Crystal record: SrSnS2F (P4/nmm)

The starting structure is a calculated one from the Alexandria database (agm004990617).

Our DFT code relaxed the cell in r2SCAN, with our DFT code's soft PAW datasets, plane waves to 500 eV, Gaussian smearing of 0.1 eV. A copy was also relaxed with PBEsol (our DFT code) and the machine-learned potential PET-MAD-S 1.6.

Computing times, on virtual CPUs of a shared AMD EPYC server
Method | k-points | One run
r2SCAN (our DFT code) | 8×8×2 | 59 s on 1 CPU
r2SCAN (VASP) | 8×8×2 | not given
PBEsol (our DFT code) | 8×8×2 | 34 s on 1 CPU
SCAN+rVV10 (VASP) | 8×8×2 | not given
r2SCAN+SOC (our DFT code) | 8×8×2 | 71 s on 2 CPUs
HSE06 (our DFT code) | 8×8×2 | 84 s on 4 CPUs
PET-MAD-S 1.6 | n/a | under 1 s on 1 CPU
One run is the wall time to compute the 10-atom cell from scratch, at fixed geometry with those k-points, plus any analysis of its bands, orbitals and charges, which differs between methods.

The formation energy's elemental references include the S8 molecule. The density of states is a broadened average over interpolated bands, and can be 20% or more from the value at the Fermi level itself.

The crystal is tetragonal (P4/nmm). Its primitive cell in POSCAR format:
SrSnS2F
1.0
3.9052 0 0
0 3.9052 0
0 0 14.0667
F S Sr Sn
2 4 2 2
Direct
0 0 0
0.5 0.5 0
0.5 0 0.3995
0 0.5 0.6005
0.5 0 0.8005
0 0.5 0.1995
0.5 0 0.1059
0 0.5 0.8941
0.5 0 0.6294
0 0.5 0.3706

At 0 K, PBEsol finds no imaginary vibration at the zone centre.

Formation energy (eV/atom): r2SCAN gives −1.981, PBEsol gives −1.828, PET-MAD-S 1.6 gives −1.999
Volume per atom (Å³): r2SCAN gives 21.45, PBEsol gives 20.84, PET-MAD-S 1.6 gives 21.53
Bulk modulus (GPa): PBEsol gives 58, PET-MAD-S 1.6 gives 58
Density of states at E_F (states/eV per atom): r2SCAN gives 0.17, PBEsol gives 0.20
Highest phonon at Γ (cm⁻¹): PBEsol gives 375, PET-MAD-S 1.6 gives 394

It has no band gap in r2SCAN, and the states at the Fermi level are mainly S p and Sn s. It has none in HSE06 either.